Relaxed structures: TiO2

In TiO2, every Ti atom was replaced by V or Hf. Each began in the structure of TiO2, and the atoms and the lattice relaxed within its symmetry.

TiO2 (I41/amd), relaxed in PBE (Quantum ESPRESSO):
{"group": "I4_1/amd", "origin": 2, "cell": {"a": 3.797, "c": 9.698}, "sites": [["O", "8e", 0, 0.25, 0.1686], ["Ti", "4b", 0, 0.25, 0.375]]}

VO2 (I41/amd), spin-polarized, unstable to distortion according to a learned potential, relaxed in PBE (Quantum ESPRESSO):
{"group": "I4_1/amd", "origin": 2, "cell": {"a": 3.765, "c": 9.288}, "sites": [["O", "8e", 0, 0.25, 0.0828], ["V", "4a", 0, 0.25, 0.875]]}

HfO2 (I41/amd), relaxed in PBE (Quantum ESPRESSO):
{"group": "I4_1/amd", "origin": 2, "cell": {"a": 4.006, "c": 10.61}, "sites": [["Hf", "4b", 0, 0.25, 0.375], ["O", "8e", 0, 0.25, 0.1732]]}

VO2 (I41/amd), held on the lattice of TiO2, spin-polarized, relaxed in PBE (Quantum ESPRESSO):
{"group": "I4_1/amd", "origin": 2, "cell": {"a": 3.797, "c": 9.698}, "sites": [["O", "8e", 0, 0.25, 0.173], ["V", "4b", 0, 0.25, 0.375]]}
